Relaxed structures: Ca2Pt4Ga3Al

One point defect at a time was put into Ca2Pt4Ga3Al: Ca vacancy; Ca interstitial. The perfect cell has 30 atoms. Its lattice was held, and the atoms relaxed.

A neutral Ca vacancy in Ca2Pt4Ga3Al (P-4m2), 30-atom cell, relaxed in r2SCAN:
29
Lattice="-4.1121 -4.1121 0 -4.1121 8.2242 0 0 0 -10.9391" pbc="T T T"
Pt -4.112 0 -10.897
Pt -2.056 2.056 -10.894
Ga -1.989 -0.071 -9.456
Ga -2.123 4.183 -9.456
Ga -6.168 4.112 -9.439
Ca -4.13 -2.046 -8.247
Ca -4.095 2.046 -8.247
Pt -6.144 -0.005 -6.951
Pt -2.08 0.005 -6.951
Pt -6.168 4.112 -6.942
Al -4.112 0 -5.456
Ga -6.167 2.061 -5.492
Ga -2.056 2.056 -5.473
Al -4.109 4.137 -5.506
Ga -6.169 6.163 -5.492
Al -4.116 8.199 -5.506
Pt -4.117 -2.072 -3.971
Pt -4.107 2.072 -3.971
Pt -4.112 6.168 -3.996
Ca -6.166 0.008 -2.702
Ca -2.058 -0.008 -2.702
Ca -6.168 4.112 -2.723
Ga -4.112 6.168 -1.478
Ga -4.126 -2.047 -1.442
Ga -4.098 2.047 -1.442
Pt -6.173 2.074 -0.022
Pt -8.208 4.105 -0.019
Pt -4.129 4.119 -0.019
Pt -6.163 6.15 -0.022

A neutral Ca vacancy in Ca2Pt4Ga3Al (P-4m2), 30-atom cell, relaxed in PBEsol:
29
Lattice="-4.076 -4.076 0 -4.076 8.1519 0 0 0 -10.9689" pbc="T T T"
Pt -4.076 0 -10.92
Pt -2.038 2.038 -10.916
Ga -1.965 -0.077 -9.47
Ga -6.114 4.076 -9.456
Ga -2.111 4.153 -9.47
Ca -4.097 -2.025 -8.276
Ca -4.055 2.025 -8.276
Pt -6.09 -0.004 -6.977
Pt -2.062 0.004 -6.977
Pt -6.114 4.076 -6.971
Al -4.076 0 -5.469
Ga -6.111 2.044 -5.507
Ga -2.038 2.038 -5.489
Al -4.073 4.097 -5.52
Ga -6.117 6.108 -5.507
Al -4.079 8.131 -5.52
Pt -4.082 -2.053 -3.972
Pt -4.07 2.053 -3.972
Pt -4.076 6.114 -3.999
Ca -6.113 0.009 -2.705
Ca -2.039 -0.009 -2.705
Ca -6.114 4.076 -2.724
Ga -4.095 -2.024 -1.458
Ga -4.057 2.024 -1.458
Ga -4.076 6.114 -1.495
Pt -6.117 2.056 -0.027
Pt -8.136 4.071 -0.024
Pt -4.092 4.081 -0.024
Pt -6.11 6.096 -0.027

A neutral Ca interstitial in Ca2Pt4Ga3Al (P-4m2), 30-atom cell, relaxed in r2SCAN:
31
Lattice="-4.1121 -4.1121 0 -4.1121 8.2242 0 0 0 -10.9391" pbc="T T T"
Pt -4.112 0 -10.934
Pt -2.057 -1.97 -10.812
Pt -0.081 0.005 -10.816
Pt -6.167 1.97 -10.811
Pt -4.03 4.107 -10.815
Ga -6.086 -0.098 -9.396
Ga -2.137 0.097 -9.397
Ga -6.168 4.112 -9.42
Ca -4.019 -2.113 -8.262
Ca -4.204 2.114 -8.263
Ca -4.112 6.168 -8.246
Pt -5.987 -0.225 -6.974
Pt -2.238 0.225 -6.974
Pt -6.169 4.112 -6.921
Ga -2.098 -1.886 -5.688
Al -0.184 0.048 -5.666
Ga -6.128 1.886 -5.687
Al -3.93 4.064 -5.665
Al -4.113 0.001 -5.325
Ga -2.057 2.056 -5.262
Ca -6.17 4.113 -4.054
Pt -4.112 6.167 -4.084
Pt -4.048 -2.088 -3.931
Pt -4.177 2.089 -3.929
Ca -2.027 -0.014 -2.698
Ca -2.085 4.126 -2.697
Ca -6.166 4.112 -1.596
Ga -4.111 6.169 -1.454
Ga -4.117 -2.04 -1.442
Ga -4.106 2.04 -1.44
Pt -2.055 2.056 -0.013

A neutral Ca interstitial in Ca2Pt4Ga3Al (P-4m2), 30-atom cell, relaxed in PBEsol:
31
Lattice="-4.076 -4.076 0 -4.076 8.1519 0 0 0 -10.9689" pbc="T T T"
Pt -4.076 0 -10.95
Pt -0.077 0.003 -10.852
Pt -3.998 4.074 -10.852
Pt -2.033 -1.953 -10.845
Pt -6.118 1.954 -10.845
Ga -6.04 -0.099 -9.404
Ga -2.111 0.1 -9.404
Ga -6.114 4.076 -9.446
Ca -3.969 -2.089 -8.301
Ca -4.183 2.089 -8.301
Ca -4.076 6.114 -8.271
Pt -5.93 -0.266 -6.988
Pt -2.223 0.265 -6.988
Pt -6.114 4.075 -6.954
Ga -2.076 -1.864 -5.719
Al -0.173 0.06 -5.688
Ga -6.077 1.863 -5.718
Al -3.904 4.015 -5.688
Al -4.076 0 -5.33
Ga -2.038 2.038 -5.226
Ca -6.115 4.074 -4.072
Pt -4.077 6.113 -4.103
Pt -3.986 -2.069 -3.925
Pt -4.165 2.068 -3.925
Ca -2.005 -0.007 -2.695
Ca -2.071 4.084 -2.696
Ca -6.113 4.077 -1.617
Ga -4.075 6.115 -1.48
Ga -4.078 -2.018 -1.446
Ga -4.074 2.019 -1.447
Pt -2.038 2.038 -0.009
